Computed properties of LaSH (P63/mmc)

LaSH was modelled from CeSeH (P63/mmc) by replacing Se by S, then replacing Ce by La.

Method
PBEsol: plane-wave DFT (our DFT code), gave the structure
HSE06: hybrid DFT (our DFT code), relaxed for itself
PET-OMat-S: machine-learned potential, relaxed for itself
r2SCAN: meta-GGA DFT (our DFT code), relaxed for itself

Computing times, on virtual CPUs of a shared AMD EPYC server
Method | k-points | One run
PBEsol (our DFT code) | 12×12×6 | 18 s on 1 CPU
r2SCAN (our DFT code) | 12×12×6 | 20 s on 1 CPU
MVS (VASP) | 12×12×6 | not given
HSE06 (our DFT code) | 11×11×6 | 2.2 min on 6 CPUs
PET-OMat-S | n/a | under 1 s on 1 CPU
One run is the wall time to compute the 6-atom cell from scratch, at fixed geometry with those k-points, plus any analysis of its bands, orbitals and charges, which differs between methods.

The formation energy's elemental references include the S8 molecule.

Properties
Band gap (eV): PBEsol gives 1.97, HSE06 gives 3.13, r2SCAN gives 2.68
Formation energy (eV/atom): PBEsol gives −1.682, HSE06 gives −1.803, PET-OMat-S gives −1.626, r2SCAN gives −1.865
Volume per atom (Å³): PBEsol gives 17.32, HSE06 gives 17.93, PET-OMat-S gives 18.03, r2SCAN gives 18.15
Bulk modulus (GPa): PBEsol gives 87, PET-OMat-S gives 78, r2SCAN gives 83
Harmonic-mean electron mass (m_e): PBEsol gives 0.410, HSE06 gives 0.374, r2SCAN gives 0.457
Harmonic-mean hole mass (m_e): PBEsol gives 1.04, HSE06 gives 0.61

In PBEsol the gap is indirect; the valence edge is mainly H s and S p; the conduction edge is mainly La d and La f.

Stability
At 0 K, PBEsol finds no imaginary vibration at the zone centre.

Structure
data_LaSH
_symmetry_space_group_name_H-M 'P63/mmc'
_symmetry_Int_Tables_number 194
_cell_length_a 4.01
_cell_length_b 4.01
_cell_length_c 7.463
_cell_angle_alpha 90
_cell_angle_beta 90
_cell_angle_gamma 120
loop_
_atom_site_label
_atom_site_fract_x
_atom_site_fract_y
_atom_site_fract_z
H1 0.6667 0.3333 0.25
S1 0 0 0
La1 0.3333 0.6667 0.25